Relaxed structures: Ga2PAs

In strained Ga2PAs, one Ga atom in 16 (site 3 of 4) was replaced by Al, Ge or Sn. All runs used one cell of 32 atoms, in which the atoms and the lattice normal to the strained plane relaxed.

Ga2PAs (P1), under +2% of biaxial strain in the (010) plane ({110} on the underlying cubic axes), relaxed in PBEsol:
32
Lattice="1.1538 -6.5289 -5.8219 -5.7739 -6.5304 1.941 -6.9316 0.0016 -7.7664" pbc="T T T"
As -10.403 -12.242 -9.706
Ga -10.462 -9.765 -9.706
P -5.79 -8.985 -9.706
Ga -5.832 -6.586 -9.705
P -8.06 -5.699 -9.708
Ga -6.886 -9.833 -7.764
As -9.214 -8.957 -7.766
Ga -9.2 -6.483 -7.766
Ga -2.271 -6.483 -7.764
As -4.628 -5.712 -7.765
Ga -4.687 -3.235 -7.765
P -6.944 -2.456 -7.766
Ga -3.531 -9.766 -5.822
P -5.789 -8.986 -5.824
Ga -5.831 -6.587 -5.823
P -8.059 -5.7 -5.825
P -1.129 -5.7 -5.823
Ga -8.041 -3.304 -5.824
As -3.439 -2.428 -5.824
Ga -6.885 -9.834 -3.882
As -2.283 -8.958 -3.882
Ga -9.199 -6.484 -3.883
Ga -2.27 -6.484 -3.881
As -4.627 -5.713 -3.883
Ga -4.686 -3.236 -3.882
P -5.788 -8.987 -1.941
Ga -5.831 -6.587 -1.94
P -8.058 -5.701 -1.943
Ga -1.111 -3.305 -1.94
As -3.438 -2.428 -1.942
As -4.626 -5.714 0
Ga -0.056 -0.058 0.001

Ga2PAs (P1), under +2% of biaxial strain in the (010) plane ({110} on the underlying cubic axes), relaxed in r2SCAN:
32
Lattice="1.1545 -6.5292 -5.8427 -5.7741 -6.5303 1.9481 -6.9307 0.0011 -7.7927" pbc="T T T"
As -10.402 -12.244 -9.74
Ga -10.457 -9.766 -9.739
P -5.788 -8.987 -9.74
Ga -5.828 -6.583 -9.739
P -8.061 -5.701 -9.741
Ga -6.886 -9.831 -7.791
As -9.216 -8.959 -7.792
Ga -9.2 -6.485 -7.792
Ga -2.27 -6.485 -7.791
As -4.628 -5.714 -7.792
Ga -4.682 -3.237 -7.792
P -6.943 -2.457 -7.793
Ga -3.526 -9.767 -5.843
P -5.787 -8.987 -5.844
Ga -5.828 -6.584 -5.843
P -8.06 -5.701 -5.845
P -1.131 -5.701 -5.844
Ga -8.041 -3.301 -5.844
As -3.441 -2.429 -5.844
Ga -6.886 -9.832 -3.895
As -2.285 -8.96 -3.895
Ga -9.199 -6.485 -3.896
Ga -2.27 -6.485 -3.895
As -4.627 -5.714 -3.896
Ga -4.681 -3.237 -3.896
P -5.787 -8.988 -1.948
Ga -5.827 -6.585 -1.947
P -8.06 -5.702 -1.949
Ga -1.111 -3.302 -1.947
As -3.441 -2.43 -1.948
As -4.627 -5.715 0
Ga -0.053 -0.055 0.001

Al substituting for Ga (site 3 of 4) in Ga2PAs (P1), under +2% of biaxial strain in the (010) plane ({110} on the underlying cubic axes), 1 in 16, relaxed in PBEsol:
32
Lattice="1.1539 -6.5289 -5.8245 -5.7739 -6.5304 1.9419 -6.9315 0.0015 -7.7696" pbc="T T T"
As -10.403 -12.243 -9.709
Ga -10.461 -9.767 -9.711
P -5.791 -8.985 -9.71
Ga -5.83 -6.586 -9.707
P -8.057 -5.697 -9.708
Ga -6.886 -9.834 -7.767
As -9.214 -8.958 -7.769
Ga -9.2 -6.483 -7.768
Ga -2.271 -6.484 -7.768
As -4.627 -5.712 -7.767
Ga -4.686 -3.235 -7.768
P -6.944 -2.455 -7.769
Ga -3.53 -9.768 -5.823
P -5.787 -8.985 -5.826
Ga -5.834 -6.586 -5.825
P -8.06 -5.702 -5.827
P -1.126 -5.698 -5.829
Ga -8.041 -3.307 -5.827
As -3.44 -2.428 -5.827
Ga -6.885 -9.832 -3.885
As -2.281 -8.96 -3.883
Ga -9.2 -6.484 -3.885
Al -2.269 -6.483 -3.883
As -4.629 -5.713 -3.884
Ga -4.688 -3.236 -3.884
P -5.787 -8.987 -1.943
Ga -5.834 -6.587 -1.942
P -8.06 -5.701 -1.943
Ga -1.109 -3.302 -1.94
As -3.438 -2.429 -1.943
As -4.626 -5.715 -0.003
Ga -0.053 -0.057 -0.001

Al substituting for Ga (site 3 of 4) in Ga2PAs (P1), under +2% of biaxial strain in the (010) plane ({110} on the underlying cubic axes), 1 in 16, relaxed in r2SCAN:
32
Lattice="1.1545 -6.5292 -5.8444 -5.7741 -6.5303 1.9486 -6.9307 0.0011 -7.7949" pbc="T T T"
As -10.403 -12.245 -9.741
Ga -10.456 -9.768 -9.743
P -5.789 -8.987 -9.742
Ga -5.827 -6.583 -9.74
P -8.06 -5.699 -9.742
Ga -6.886 -9.831 -7.793
As -9.216 -8.959 -7.795
Ga -9.199 -6.484 -7.793
Ga -2.27 -6.485 -7.795
As -4.627 -5.714 -7.793
Ga -4.682 -3.237 -7.794
P -6.943 -2.456 -7.794
Ga -3.526 -9.769 -5.843
P -5.787 -8.986 -5.846
Ga -5.83 -6.583 -5.844
P -8.061 -5.702 -5.846
P -1.13 -5.7 -5.846
Ga -8.042 -3.304 -5.846
As -3.442 -2.429 -5.846
Ga -6.885 -9.83 -3.898
As -2.284 -8.958 -3.896
Ga -9.2 -6.485 -3.897
Al -2.269 -6.484 -3.896
As -4.627 -5.715 -3.897
Ga -4.684 -3.238 -3.897
P -5.786 -8.988 -1.949
Ga -5.83 -6.584 -1.949
P -8.061 -5.702 -1.949
Ga -1.11 -3.3 -1.947
As -3.441 -2.43 -1.949
As -4.627 -5.716 -0.002
Ga -0.051 -0.054 -0.001

Ge substituting for Ga (site 3 of 4) in Ga2PAs (P1), under +2% of biaxial strain in the (010) plane ({110} on the underlying cubic axes), 1 in 16, relaxed in PBEsol:
32
Lattice="1.1597 -6.5203 -5.8376 -5.7758 -6.5333 1.9641 -6.9238 0.013 -7.7915" pbc="T T T"
As -10.384 -12.224 -9.718
Ga -10.456 -9.747 -9.706
P -5.778 -8.977 -9.724
Ga -5.806 -6.58 -9.742
P -8.03 -5.686 -9.713
Ga -6.875 -9.828 -7.777
As -9.199 -8.946 -7.772
Ga -9.202 -6.471 -7.774
Ga -2.276 -6.47 -7.79
As -4.629 -5.699 -7.783
Ga -4.676 -3.224 -7.795
P -6.934 -2.452 -7.795
Ga -6.962 -0.054 -7.784
Ga -5.841 -6.588 -5.853
P -1.101 -5.691 -5.852
Ga -3.534 -9.751 -5.841
P -5.787 -8.984 -5.826
P -8.054 -5.695 -5.834
Ga -8.005 -3.303 -5.841
As -3.435 -2.417 -5.847
Ga -6.885 -9.817 -3.876
As -2.268 -8.981 -3.877
Ga -9.187 -6.47 -3.881
Ge -2.278 -6.469 -3.889
As -4.676 -5.692 -3.882
Ga -4.678 -3.207 -3.895
Ga -1.111 -3.294 -1.953
P -5.786 -8.983 -1.931
Ga -5.841 -6.586 -1.911
P -8.057 -5.702 -1.925
As -3.437 -2.426 -1.941
As -4.629 -5.707 0.023

Ge substituting for Ga (site 3 of 4) in Ga2PAs (P1), under +2% of biaxial strain in the (010) plane ({110} on the underlying cubic axes), 1 in 16, relaxed in r2SCAN:
32
Lattice="1.1651 -6.5199 -5.8517 -5.7776 -6.5334 1.9744 -6.9166 0.0135 -7.803" pbc="T T T"
Ga -5.799 -6.575 -9.757
As -10.377 -12.23 -9.726
Ga -10.443 -9.757 -9.719
P -5.773 -8.974 -9.74
P -8.018 -5.678 -9.721
Ga -6.87 -9.826 -7.786
As -9.196 -8.946 -7.78
Ga -9.191 -6.471 -7.788
Ga -2.267 -6.469 -7.803
As -4.621 -5.699 -7.795
Ga -4.665 -3.227 -7.807
P -6.926 -2.448 -7.803
Ga -6.948 -0.046 -7.801
Ga -5.834 -6.579 -5.861
P -1.086 -5.682 -5.873
As -3.432 -2.42 -5.852
Ga -3.521 -9.76 -5.848
P -5.776 -8.979 -5.835
P -8.051 -5.7 -5.841
Ga -8.004 -3.307 -5.846
Ga -6.877 -9.814 -3.883
As -2.266 -8.993 -3.88
Ga -9.184 -6.473 -3.881
Ge -2.274 -6.47 -3.899
As -4.686 -5.685 -3.883
Ga -4.678 -3.209 -3.897
Ga -1.109 -3.29 -1.954
P -5.782 -8.983 -1.929
Ga -5.844 -6.581 -1.914
P -8.063 -5.701 -1.919
As -3.438 -2.425 -1.94
As -4.627 -5.712 0.021

Sn substituting for Ga (site 3 of 4) in Ga2PAs (P1), under +2% of biaxial strain in the (010) plane ({110} on the underlying cubic axes), 1 in 16, relaxed in PBEsol:
32
Lattice="1.1606 -6.5136 -5.873 -5.7761 -6.5355 1.9863 -6.9226 0.0219 -7.8471" pbc="T T T"
As -10.387 -12.228 -9.758
P -5.789 -8.959 -9.779
Ga -5.779 -6.568 -9.779
Ga -10.464 -9.76 -9.745
P -7.97 -5.631 -9.672
Ga -2.272 -6.458 -7.864
Ga -6.877 -9.819 -7.824
As -9.2 -8.937 -7.819
Ga -9.196 -6.46 -7.799
As -4.614 -5.682 -7.818
Ga -4.668 -3.206 -7.848
P -6.924 -2.43 -7.835
Ga -6.924 -0.036 -7.85
P -1.039 -5.644 -5.99
Ga -3.541 -9.772 -5.897
P -5.781 -8.971 -5.873
Ga -5.856 -6.582 -5.91
P -8.06 -5.698 -5.858
Ga -7.985 -3.311 -5.879
As -3.434 -2.411 -5.885
Ga -6.873 -9.786 -3.914
As -2.278 -9.106 -3.897
Ga -9.187 -6.465 -3.899
Sn -2.288 -6.464 -3.912
As -4.8 -5.65 -3.902
Ga -4.688 -3.172 -3.92
As -3.437 -2.423 -1.951
P -5.791 -8.993 -1.936
Ga -5.872 -6.601 -1.907
P -8.073 -5.7 -1.939
Ga -1.098 -3.261 -1.944
As -4.623 -5.727 0.007

Sn substituting for Ga (site 3 of 4) in Ga2PAs (P1), under +2% of biaxial strain in the (010) plane ({110} on the underlying cubic axes), 1 in 16, relaxed in r2SCAN:
32
Lattice="1.1615 -6.5142 -5.8965 -5.7764 -6.5353 1.9941 -6.9214 0.0211 -7.8762" pbc="T T T"
As -10.389 -12.232 -9.795
Ga -10.459 -9.765 -9.783
P -5.789 -8.959 -9.816
Ga -5.775 -6.565 -9.814
P -7.969 -5.632 -9.705
Ga -6.877 -9.816 -7.853
Ga -2.268 -6.459 -7.897
Ga -4.663 -3.209 -7.875
P -6.923 -2.43 -7.861
Ga -6.918 -0.032 -7.884
As -9.204 -8.939 -7.847
Ga -9.192 -6.462 -7.829
As -4.611 -5.685 -7.847
P -1.035 -5.642 -6.022
Ga -3.534 -9.775 -5.917
P -5.778 -8.97 -5.896
Ga -5.854 -6.578 -5.932
P -8.063 -5.701 -5.88
Ga -7.989 -3.31 -5.899
As -3.436 -2.415 -5.904
Ga -6.87 -9.783 -3.932
As -2.282 -9.105 -3.91
Ga -9.187 -6.468 -3.914
Sn -2.283 -6.46 -3.93
As -4.802 -5.654 -3.917
Ga -4.688 -3.177 -3.932
As -3.44 -2.425 -1.958
P -5.791 -8.995 -1.942
Ga -5.872 -6.597 -1.918
P -8.077 -5.701 -1.948
Ga -1.098 -3.259 -1.948
As -4.622 -5.73 0.002
